Relaxed structures: SnS2

One point defect at a time was put into a sheet of SnS2: Sn-on-S antisite; S-on-Sn antisite. The perfect cell has 36 atoms. Its lattice was held, and the atoms relaxed.

A neutral Sn-on-S antisite in a sheet of SnS2, 36-atom cell, relaxed in PBE (VASP):
36
Lattice="0 12.813 0 -11.0964 -6.4065 0 0 0 15.9546" pbc="T T F"
S -11.063 0.27 6.244
S -1.86 3.371 6.17
S -10.961 6.175 6.254
S -9.178 -3.13 6.356
S -7.316 0.028 6.482
S -3.716 -0.001 6.466
S -9.143 3.253 6.508
S -3.703 6.433 6.521
S -5.481 9.618 6.53
S -1.842 9.671 6.52
S -5.531 3.245 6.562
S -7.46 6.489 6.721
Sn -1.621 1.126 7.298
Sn -11.004 -1.871 7.423
Sn -7.371 -2.134 7.941
Sn -9.162 1.128 7.926
Sn -1.831 7.53 7.916
Sn -5.508 1.083 8.018
Sn -11.021 4.281 7.988
Sn -3.676 4.302 7.97
Sn -3.667 10.69 8.038
Sn -7.37 4.31 8.104
Sn -5.547 7.514 8.085
Sn -9.311 -5.283 8.317
S -1.621 5.173 9.24
S -9.325 -1.093 9.278
S -11.061 2.075 9.399
S -5.51 -1.041 9.462
S -7.366 2.094 9.493
S -5.464 5.366 9.532
S -3.615 8.506 9.493
S -7.221 -4.098 9.59
S -3.864 2.285 9.627
S -9.236 5.114 9.63
S -1.807 11.525 9.652
Sn -1.48 1.274 10.169

A neutral S-on-Sn antisite in a sheet of SnS2, 36-atom cell, relaxed in PBE (VASP):
36
Lattice="0 12.813 0 -11.0964 -6.4065 0 0 0 15.9546" pbc="T T F"
S -10.998 -6.35 6.535
S -9.247 -3.317 6.535
S -5.553 -3.206 6.504
S -11.09 -0.019 6.503
S -7.404 -0.019 6.503
S -3.679 0.004 6.503
S -9.247 3.209 6.504
S -5.562 3.219 6.503
S -1.844 3.2 6.504
S -3.719 6.41 6.503
S -7.496 6.463 6.535
S -1.836 9.625 6.503
S -9.247 -5.339 7.978
Sn -11.077 -2.169 7.978
Sn -7.417 -2.169 7.978
Sn -3.699 -2.136 7.978
Sn -9.247 1.068 7.978
Sn -5.548 1.068 7.978
Sn -1.81 1.068 7.978
Sn -11.077 4.305 7.978
Sn -7.417 4.305 7.978
Sn -3.699 4.271 7.978
Sn -5.587 7.474 7.978
Sn -1.849 7.474 7.978
S -10.998 -4.328 9.42
S -7.496 -4.328 9.42
S -9.247 5.453 9.42
S -9.247 -1.074 9.451
S -5.562 -1.083 9.453
S -1.844 -1.065 9.451
S -3.679 2.132 9.453
S -11.09 2.155 9.453
S -7.404 2.155 9.453
S -5.553 5.342 9.451
S -1.836 5.323 9.453
S -3.719 8.538 9.453
